Relaxed structures: Rb2MoBr5I

In Rb2MoBr5I, every Rb atom was replaced by K, Cs or Tl. Each began in the structure of Rb2MoBr5I, and the atoms and the lattice relaxed within its symmetry.

Rb2MoBr5I (I4mm), spin-polarized, relaxed in PBEsol (GPAW):
{"group": "I4mm", "cell": {"a": 7.467, "c": 10.574}, "sites": [["Br", "2a", 0, 0, 0.0096], ["Br", "8c", 0.2394, 0.2394, 0.2514], ["I", "2a", 0, 0, 0.5082], ["Mo", "2a", 0, 0, 0.2495], ["Rb", "4b", 0, 0.5, 0.0003]]}

K2MoBr5I (I4mm), spin-polarized, unstable to distortion according to a learned potential, relaxed in PBEsol (GPAW):
{"group": "I4mm", "cell": {"a": 7.311, "c": 10.659}, "sites": [["Br", "2a", 0, 0, 0.0108], ["Br", "8c", 0.2438, 0.2438, 0.2518], ["I", "2a", 0, 0, 0.5059], ["K", "4b", 0, 0.5, 0.0002], ["Mo", "2a", 0, 0, 0.2492]]}

Tl2MoBr5I (I4mm), spin-polarized, unstable to distortion according to a learned potential, relaxed in PBEsol (GPAW):
{"group": "I4mm", "cell": {"a": 7.165, "c": 10.879}, "sites": [["Br", "2a", 0, 0, 0.0256], ["Br", "8c", 0.248, 0.248, 0.2625], ["I", "2a", 0, 0, 0.5099], ["Mo", "2a", 0, 0, 0.2582], ["Tl", "4b", 0, 0.5, 0.4648]]}

Cs2MoBr5I (I4mm), held on the lattice of Rb2MoBr5I, spin-polarized, relaxed in r2SCAN (VASP):
{"group": "I4mm", "cell": {"a": 7.464, "c": 11.284}, "sites": [["Br", "2a", 0, 0, 0.02], ["Br", "8c", 0.2401, 0.2401, 0.2511], ["Cs", "4b", 0, 0.5, 0.0008], ["I", "2a", 0, 0, 0.497], ["Mo", "2a", 0, 0, 0.2502]]}

Cs2MoBr5I (I4mm), held on the lattice of Rb2MoBr5I, spin-polarized, relaxed in PBEsol (GPAW):
{"group": "I4mm", "cell": {"a": 7.467, "c": 10.574}, "sites": [["Br", "2a", 0, 0, 0.01], ["Br", "8c", 0.2394, 0.2394, 0.2512], ["Cs", "4b", 0, 0.5, 0.0001], ["I", "2a", 0, 0, 0.5082], ["Mo", "2a", 0, 0, 0.2499]]}
